Computed properties of Al3InP2O10 (P1)

Al3InP2O10 was built from In2PO5 (P-1) by replacing 75% of the In by Al in an ordered pattern.

r2SCAN: meta-GGA DFT (VASP), gave the structure
HSE06@PBE: hybrid DFT (GPAW), at the r2SCAN geometry
PBEsol: plane-wave DFT (VASP), relaxed for itself

Computing times, on virtual CPUs of a shared server
Method | k-points | One run
r2SCAN (VASP) | 5×4×4 | not given
PBEsol (VASP) | 5×4×4 | not given
r2SCAN+rVV10 (VASP) | 5×4×4 | not given
HSE06@PBE (GPAW) | 3×2×2 | 2.6 min on 2 CPUs
One run is the wall time to compute the 16-atom cell from scratch, at fixed geometry with those k-points, plus any analysis of its bands, orbitals and charges, which differs between methods.

The HSE06@PBE k-mesh misses a band edge, which was reached by a step of 0.08 eV along the r2SCAN bands. The formation energy's elemental references include orthorhombic P. In PBEsol, the conduction edge lies off the points of symmetry and was only roughly located, which at times puts the electron mass 10% or more off.

Property | Method and value
Band gap (eV) | r2SCAN gives 4.18, HSE06@PBE gives 4.77, PBEsol gives 3.61
Formation energy (eV/atom) | r2SCAN gives −2.734, PBEsol gives −2.551
Volume per atom (Å³) | r2SCAN gives 10.26, PBEsol gives 10.31
Harmonic-mean electron mass (m_e) | r2SCAN gives 1.848, PBEsol gives 1.656

In r2SCAN the gap is indirect; the valence edge is mainly O p and In s.

At 0 K, the machine-learned potential SevenNet-l3i5+D3(BJ) finds no imaginary vibration in a supercell of 32 atoms. Its r2SCAN energy of mixing from In2PO5 and Al2PO5 in the P-1 structure is −124 meV/atom.

The crystal is triclinic (P1). Its primitive cell in extended XYZ format, in Å:
16
Lattice="4.817 -0.0966 0.0704 -0.7 6.0579 -0.136 -1.9429 -2.2771 5.6594" pbc="T T T"
O 0.714 -0.17 3.524
O 1.424 3.795 2.175
O 3.325 0.435 2.695
O -1.088 3.146 2.893
O 0.596 1.381 1.491
O 1.721 2.21 4.104
O -0.744 5.043 1.139
O 3.1 -1.432 4.479
O -1.123 0.923 5.379
O 3.302 2.491 0.243
P -0.068 0.185 2.24
P 2.312 3.418 3.348
In 0.041 2.816 5.577
Al -0.173 -0.648 5.52
Al -0.2 3.194 1.323
Al 2.31 0.41 4.279